Triclinic Al3Ga3N3P2As from first principles

Al3Ga3N3P2As was derived from Al6N3P2As (Pm; itself made from AlP by substitution) by making a 2 + 2 superlattice of Al and Ga (010) planes (on the ordered crystal's own axes).

How was it computed?
VASP relaxed the cell in r2SCAN, with PBE PAW potentials (N, Al, P, Ga_d, As), a 520 eV cutoff, Gaussian smearing of 0.1 eV. That geometry also served for the hybrid HSE06 (VASP).

Computing times, on virtual CPUs of a shared Intel Xeon server
Method | k-points | One run
r2SCAN (VASP) | 5×5×4 | 5.5 min on 16 CPUs
MS-PBEl (VASP) | 5×5×4 | 11 min on 8 CPUs
HSE06 (VASP) | 6×6×4 | 5.1 h on 16 CPUs
One run is the wall time to compute the 24-atom cell from scratch, at fixed geometry with those k-points, plus any analysis of its bands, orbitals and charges, which differs between methods. HSE06 (VASP) takes its exact exchange from every second k-point along each axis.

The formation energy's elemental references include orthorhombic P.

Where are the atoms?
The crystal is triclinic (P1). Its primitive cell in extended XYZ format, in Å:
24
Lattice="-0.1617 6.1226 0.0014 -0.0007 0.0016 7.0325 8.5426 0.0394 -0.0008" pbc="T T T"
N 0.843 1.115 1.801
N 0.865 1.169 5.222
N 3.446 2.074 6.984
N 3.503 2.12 3.576
N 6.131 2.964 1.806
N 6.2 2.982 5.217
Ga 0.349 0.234 0.01
Ga 8.196 2.869 1.785
Ga 2.714 3.903 7.01
Ga 2.824 1.259 1.751
Ga 5.426 2.209 0.009
Ga 5.719 4.887 1.784
Al 0.383 0.283 3.515
Al 8.17 2.768 5.246
Al 2.748 3.842 3.535
Al 2.795 1.315 5.272
Al 5.425 2.257 3.521
Al 5.741 4.806 5.251
P 0.43 3.996 7.002
P 0.469 4.038 3.552
P 3.423 5.134 1.77
P 3.446 5.179 5.257
As 6.538 0.115 7.006
As 6.557 0.161 3.544

What does the calculation predict?
Method | Band gap (eV) | Formation energy (eV/atom) | Volume per atom (Å³)
r2SCAN | 0.11 | −0.630 | 15.33
HSE06 | 0.49 | n/a | n/a

The machine-learned potential SevenNet-0 disagrees on the formation energy, giving −0.441 eV/atom.

What is known of its stability?
At 0 K, the machine-learned potential SevenNet-0 finds no imaginary vibration in a supercell of 48 atoms.